Relaxed structures: LiCuBr2

A uniaxial stress strained a sheet of LiCuBr2 in its plane, at right angles to a shortest lattice vector. Positive strain is tensile. The atoms and the rest of the lattice relaxed, so that the only stress is the imposed one.

A sheet of LiCuBr2, relaxed in PBE (GPAW):
4
Lattice="0 4.1961 0 -4.1961 0 0 0 0 15.7624" pbc="T T F"
Br -2.098 0 6.483
Cu 0 0 7.881
Li -2.098 2.098 7.881
Br 0 2.098 9.279

A sheet of LiCuBr2, -1% uniaxial strain in its plane, at right angles to a shortest lattice vector, relaxed in PBE (GPAW):
4
Lattice="0 4.198 0 -4.1544 0 0 0 0 15.7624" pbc="T T F"
Br -2.077 0 6.473
Cu 0 0 7.895
Li -2.077 2.099 7.867
Br 0 2.099 9.29

A sheet of LiCuBr2, -0.5% uniaxial strain in its plane, at right angles to a shortest lattice vector, relaxed in PBE (GPAW) (doubtful):
4
Lattice="0 4.1974 0 -4.1754 0 0 0 0 15.7624" pbc="T T F"
Br -2.088 0 6.478
Cu 0 0 7.888
Li -2.088 2.099 7.874
Br 0 2.099 9.284

A sheet of LiCuBr2, +0.5% uniaxial strain in its plane, at right angles to a shortest lattice vector, relaxed in PBE (GPAW):
4
Lattice="0 4.1953 0 -4.2174 0 0 0 0 15.7624" pbc="T T F"
Br -2.109 0 6.488
Cu 0 0 7.875
Li -2.109 2.098 7.888
Br 0 2.098 9.274

A sheet of LiCuBr2, +1% uniaxial strain in its plane, at right angles to a shortest lattice vector, relaxed in PBE (GPAW):
4
Lattice="0 4.1945 0 -4.2384 0 0 0 0 15.7624" pbc="T T F"
Br -2.119 0 6.494
Cu 0 0 7.868
Li -2.119 2.097 7.895
Br 0 2.097 9.268

A sheet of LiCuBr2, +1% uniaxial strain in its plane, at right angles to a shortest lattice vector, other dimensions held, relaxed in PBE (GPAW) (doubtful):
4
Lattice="0 4.1964 0 -4.2384 0 0 0 0 15.7624" pbc="T T F"
Br -2.119 0 6.494
Cu 0 0 7.869
Li -2.119 2.098 7.894
Br 0 2.098 9.268
